Relaxed structures: TaS2

Biaxial strain was applied to a sheet of TaS2 in its plane. Positive strain is tensile. Only the atoms relaxed in the strained cells.

A sheet of TaS2, +1% biaxial strain in its plane, relaxed in PBEsol (GPAW):
3
Lattice="3.331 0 0 -1.6655 2.8847 0 0 0 16.179" pbc="T T F"
S 0 1.923 6.54
Ta 1.665 0.962 8.089
S 0 1.923 9.639

A sheet of TaS2, +2% biaxial strain in its plane, relaxed in PBEsol (GPAW):
3
Lattice="3.3639 0 0 -1.682 2.9133 0 0 0 16.179" pbc="T T F"
S 0 1.942 6.55
Ta 1.682 0.971 8.089
S 0 1.942 9.629

A sheet of TaS2, +4% biaxial strain in its plane, relaxed in PBEsol (GPAW):
3
Lattice="3.4299 0 0 -1.7149 2.9704 0 0 0 16.179" pbc="T T F"
S 0 1.98 6.57
Ta 1.715 0.99 8.089
S 0 1.98 9.609
